Relaxed structures: CsGeI2Br

Biaxial strain was applied to CsGeI2Br in the (001) plane. Positive strain is tensile. The atoms and the rest of the lattice relaxed, so that the only stress is the imposed one.

CsGeI2Br (Pmmm), -1.6% biaxial strain in the (001) plane, relaxed in PBEsol (GPAW):
{"group": "Pmmm", "cell": {"a": 4.264, "b": 5.373, "c": 8.034}, "sites": [["Br", "1f", 0.5, 0.5, 0], ["Cs", "1h", 0.5, 0.5, 0.5], ["Ge", "1b", 0.5, 0, 0], ["I", "2q", 0, 0, 0.2614]]}

CsGeI2Br (Pmmm), -0.8% biaxial strain in the (001) plane, relaxed in PBEsol (GPAW):
{"group": "Pmmm", "cell": {"a": 4.298, "b": 5.417, "c": 7.99}, "sites": [["Br", "1f", 0.5, 0.5, 0], ["Cs", "1h", 0.5, 0.5, 0.5], ["Ge", "1b", 0.5, 0, 0], ["I", "2q", 0, 0, 0.2609]]}

CsGeI2Br (Pmmm), +0.8% biaxial strain in the (001) plane, relaxed in PBEsol (GPAW):
{"group": "Pmmm", "cell": {"a": 4.368, "b": 5.504, "c": 7.91}, "sites": [["Br", "1f", 0.5, 0.5, 0], ["Cs", "1h", 0.5, 0.5, 0.5], ["Ge", "1b", 0.5, 0, 0], ["I", "2q", 0, 0, 0.2598]]}

CsGeI2Br (Pmmm), +1.6% biaxial strain in the (001) plane, relaxed in PBEsol (GPAW):
{"group": "Pmmm", "cell": {"a": 4.402, "b": 5.548, "c": 7.873}, "sites": [["Br", "1f", 0.5, 0.5, 0], ["Cs", "1h", 0.5, 0.5, 0.5], ["Ge", "1b", 0.5, 0, 0], ["I", "2q", 0, 0, 0.2592]]}

CsGeI2Br (Pmmm), +1.6% biaxial strain in the (001) plane, other dimensions held, relaxed in PBEsol (GPAW):
{"group": "Pmmm", "cell": {"a": 4.402, "b": 5.548, "c": 7.948}, "sites": [["Br", "1f", 0.5, 0.5, 0], ["Cs", "1h", 0.5, 0.5, 0.5], ["Ge", "1b", 0.5, 0, 0], ["I", "2q", 0, 0, 0.2584]]}
